Relaxed structures: AlB3N4

Hydrostatic pressure was applied to AlB3N4. The atoms and the lattice relaxed at each pressure.

AlB3N4 (Pmm2), at 0.5 GPa, relaxed in PBE+D3(BJ) (VASP):
{"group": "Pmm2", "cell": {"a": 2.637, "b": 6.542, "c": 4.702}, "sites": [["Al", "1a", 0, 0, 0.973], ["B", "1b", 0, 0.5, 0.0224], ["B", "1c", 0.5, 0, 0.4778], ["B", "1d", 0.5, 0.5, 0.5189], ["N", "1a", 0, 0, 0.6125], ["N", "1b", 0, 0.5, 0.3536], ["N", "1c", 0.5, 0, 0.1874], ["N", "1d", 0.5, 0.5, 0.8544]]}

AlB3N4 (Pmm2), at 1.5 GPa, relaxed in PBE+D3(BJ) (VASP):
{"group": "Pmm2", "cell": {"a": 2.633, "b": 6.376, "c": 4.698}, "sites": [["Al", "1a", 0, 0, 0.9732], ["B", "1b", 0, 0.5, 0.0223], ["B", "1c", 0.5, 0, 0.4781], ["B", "1d", 0.5, 0.5, 0.5185], ["N", "1a", 0, 0, 0.6128], ["N", "1b", 0, 0.5, 0.3532], ["N", "1c", 0.5, 0, 0.1878], ["N", "1d", 0.5, 0.5, 0.8541]]}
